Relaxed structures: Sn2PtS6

In Sn2PtS6, one S atom in 18 (next to 1 Pt and 2 Sn) was replaced by P, Cl or Br. All runs used one cell of 27 atoms, in which the atoms and the lattice relaxed.

P substituting for S (next to 1 Pt and 2 Sn) in Sn2PtS6 (C2/m), 1 in 18, relaxed in r2SCAN+D3(BJ) (VASP):
27
Lattice="-2.0363 0 8.0474 -6.4006 -5.4712 -0.3165 6.4006 -5.4712 0.3165" pbc="T T T"
S -4.739 -5.471 0.095
S 1.629 -7.312 0.354
S 1.629 -3.63 0.354
Sn -2.44 -5.471 1.228
Sn 3.885 -7.31 1.58
Sn 3.885 -3.633 1.58
S -0.304 -9.133 2.64
S -0.254 -5.471 2.623
S -0.304 -1.81 2.64
S -3.114 -7.243 2.912
S -3.114 -3.699 2.912
P 3.268 -5.471 3.251
Pt -0.993 -7.288 4.016
Pt -0.993 -3.654 4.016
Pt 5.346 -5.471 4.353
S -5.268 -5.471 4.868
S 1.115 -7.294 5.127
S 1.115 -3.648 5.127
S -1.745 -9.1 5.415
S -1.711 -5.471 5.413
S -1.745 -1.842 5.415
Sn -5.979 -7.277 6.484
Sn -5.979 -3.665 6.484
Sn 0.441 -5.471 6.801
S -3.709 -7.317 7.658
S -3.709 -3.626 7.658
S 2.694 -5.471 7.95

P substituting for S (next to 1 Pt and 2 Sn) in Sn2PtS6 (C2/m), 1 in 18, relaxed in rev-vdW-DF2 (VASP):
27
Lattice="-1.8469 0 8.0452 -6.245 -5.5259 -0.4278 6.245 -5.5259 0.4278" pbc="T T T"
S -4.674 -5.526 0.06
S 1.536 -7.381 0.425
S 1.536 -3.67 0.425
Sn -2.333 -5.526 1.18
Sn 3.824 -7.364 1.658
Sn 3.824 -3.688 1.658
S -0.193 -9.225 2.641
S -0.132 -5.526 2.624
S -0.193 -1.827 2.641
S -3.012 -7.315 2.889
S -3.012 -3.737 2.889
P 3.169 -5.526 3.356
Pt -0.891 -7.36 4.013
Pt -0.891 -3.691 4.013
Pt 5.279 -5.526 4.464
S -5.03 -5.526 4.773
S 1.219 -7.369 5.144
S 1.219 -3.683 5.144
S -1.668 -9.191 5.406
S -1.625 -5.526 5.408
S -1.668 -1.861 5.406
Sn 0.51 -9.227 6.847
Sn 0.539 -5.526 6.84
Sn 0.51 -1.825 6.847
S -3.433 -7.398 7.583
S -3.433 -3.654 7.583
S 2.827 -5.526 7.977

Cl substituting for S (next to 1 Pt and 2 Sn) in Sn2PtS6 (C2/m), 1 in 18, relaxed in r2SCAN+D3(BJ) (VASP):
27
Lattice="-2.2482 0 8.1448 -6.5907 -5.4367 -0.202 6.5907 -5.4367 0.202" pbc="T T T"
S -4.838 -5.437 0.16
S 1.776 -7.265 0.354
S 1.776 -3.609 0.354
Sn -2.515 -8.995 1.248
Sn -2.515 -1.878 1.248
Sn -2.574 -5.437 1.31
S -0.425 -9.084 2.68
S -0.422 -5.437 2.675
S -0.425 -1.789 2.68
S -3.251 -7.276 2.973
Cl 3.041 -5.437 3.008
S -3.251 -3.597 2.973
Pt -7.634 -5.437 3.916
Pt -1.138 -7.255 4.08
Pt -1.138 -3.618 4.08
S -5.452 -5.437 5.067
S 0.987 -7.244 5.183
S 0.987 -3.629 5.183
S -1.835 -9.089 5.476
S -1.868 -5.437 5.478
S -1.835 -1.784 5.476
Sn -6.266 -7.239 6.64
Sn -6.266 -3.634 6.64
Sn 0.296 -5.437 6.85
S -3.964 -7.222 7.785
S -3.964 -3.651 7.785
S 2.59 -5.437 8.05

Cl substituting for S (next to 1 Pt and 2 Sn) in Sn2PtS6 (C2/m), 1 in 18, relaxed in rev-vdW-DF2 (VASP):
27
Lattice="-2.0982 0 8.1372 -6.4564 -5.4948 -0.2862 6.4564 -5.4948 0.2862" pbc="T T T"
S -4.793 -5.495 0.139
S 1.695 -7.334 0.447
S 1.695 -3.656 0.447
Sn -2.392 -9.071 1.182
Sn -2.392 -1.919 1.182
Sn -2.483 -5.495 1.272
S -0.31 -9.177 2.694
S -0.315 -5.495 2.684
S -0.31 -1.812 2.694
S -3.175 -7.354 2.941
S -3.175 -3.635 2.941
Cl 3.106 -5.495 3.155
Pt -7.466 -5.495 3.827
Pt -1.065 -7.331 4.077
Pt -1.065 -3.659 4.077
S -5.334 -5.495 4.945
S 1.056 -7.322 5.209
S 1.056 -3.668 5.209
S -1.802 -9.174 5.469
S -1.829 -5.495 5.456
S -1.802 -1.815 5.469
Sn 0.367 -9.159 6.882
Sn 0.344 -5.495 6.889
Sn 0.367 -1.831 6.882
S -3.728 -7.278 7.677
S -3.728 -3.712 7.677
S 2.694 -5.495 8.044

Br substituting for S (next to 1 Pt and 2 Sn) in Sn2PtS6 (C2/m), 1 in 18, relaxed in r2SCAN+D3(BJ) (VASP):
27
Lattice="-2.2898 0 8.1646 -6.6393 -5.4498 -0.1819 6.6393 -5.4498 0.1819" pbc="T T T"
S -4.862 -5.45 0.167
S 1.806 -7.288 0.342
S 1.806 -3.612 0.342
Sn -2.518 -8.998 1.238
Sn -2.518 -1.902 1.238
Sn -2.594 -5.45 1.315
S -0.439 -9.106 2.693
S -0.44 -5.45 2.681
S -0.439 -1.794 2.693
S -3.267 -7.284 2.974
S -3.267 -3.616 2.974
Br 2.997 -5.45 3.12
Pt -7.719 -5.45 3.945
Pt -1.157 -7.271 4.088
Pt -1.157 -3.628 4.088
S -5.534 -5.45 5.082
S 0.965 -7.267 5.197
S 0.965 -3.632 5.197
S -1.857 -9.101 5.49
S -1.886 -5.45 5.483
S -1.857 -1.798 5.49
Sn -6.336 -7.252 6.666
Sn -6.336 -3.648 6.666
Sn 0.277 -5.45 6.863
S -4.022 -7.228 7.797
S -4.022 -3.672 7.797
S 2.58 -5.45 8.05

Br substituting for S (next to 1 Pt and 2 Sn) in Sn2PtS6 (C2/m), 1 in 18, relaxed in rev-vdW-DF2 (VASP):
27
Lattice="-2.1326 0 8.1466 -6.507 -5.5086 -0.2722 6.507 -5.5086 0.2722" pbc="T T T"
S -4.816 -5.509 0.148
S 1.72 -7.359 0.439
S 1.72 -3.658 0.439
Sn -2.392 -9.075 1.163
Sn -2.392 -1.942 1.163
Sn -2.5 -5.509 1.276
S -0.32 -9.203 2.704
S -0.328 -5.509 2.686
S -0.32 -1.815 2.704
S -3.187 -7.364 2.938
S -3.187 -3.653 2.938
Br 3.053 -5.509 3.246
Pt -7.545 -5.509 3.851
Pt -1.078 -7.35 4.081
Pt -1.078 -3.667 4.081
S -5.416 -5.509 4.945
S 1.038 -7.348 5.222
S 1.038 -3.67 5.222
S -1.817 -9.189 5.481
S -1.841 -5.509 5.457
S -1.817 -1.829 5.481
Sn 0.352 -9.186 6.888
Sn 0.327 -5.509 6.9
Sn 0.352 -1.832 6.888
S -3.777 -7.279 7.671
S -3.777 -3.738 7.671
S 2.693 -5.509 8.024
